Crystal record: VReSe3Te (P3m1)

VReSe3Te was modelled from WReSe3Te (P3m1; itself made from WSe2 by substitution) by replacing W by V.

Structure relaxed by PBE+D3(BJ) in the program VASP. Also run on that structure: r2SCAN (VASP).

Computing times, on virtual CPUs of a shared server
Method | k-points | One run
PBE+D3(BJ) (VASP) | 13×13×3 | 2.8 min on 2 CPUs
r2SCAN (VASP) | 13×13×3 | 19 min on 1 CPU
One run is the wall time to compute the 6-atom cell from scratch, at fixed geometry with those k-points, plus any analysis of its bands, orbitals and charges, which differs between methods.

A machine-learned potential finds that this structure, once disturbed, distorts and gains at least 31 meV per atom. The density of states is a broadened average over interpolated bands, and can be 20% or more from the value at the Fermi level itself. Bulk VReSe3Te was computed with parallel spins. At its relaxed geometry under PBE+D3(BJ), one antiparallel start ends within 15 meV per magnetic atom, so the true order is left open.

Property | PBE+D3(BJ) | r2SCAN
Formation energy (eV/atom) | −0.299 | n/a
Spin moment per atom (μB) | 0.17 | 0.27
Volume per atom (Å³) | 20.58 | n/a
Density of states at E_F (states/eV per atom) | 0.67 | 0.47

It has no band gap in PBE+D3(BJ), and the states at the Fermi level are mainly Re d and V d.

data_VReSe3Te
_symmetry_space_group_name_H-M 'P3m1'
_symmetry_Int_Tables_number 156
_cell_length_a 3.385
_cell_length_b 3.385
_cell_length_c 12.444
_cell_angle_alpha 90
_cell_angle_beta 90
_cell_angle_gamma 120
loop_
_atom_site_label
_atom_site_fract_x
_atom_site_fract_y
_atom_site_fract_z
Se1 0.6667 0.3333 0.3837
Se2 0.3333 0.6667 0.6146
Se3 0.6667 0.3333 0.1282
Te1 0.3333 0.6667 0.8822
V1 0.6667 0.3333 0.7355
Re1 0.3333 0.6667 0.2558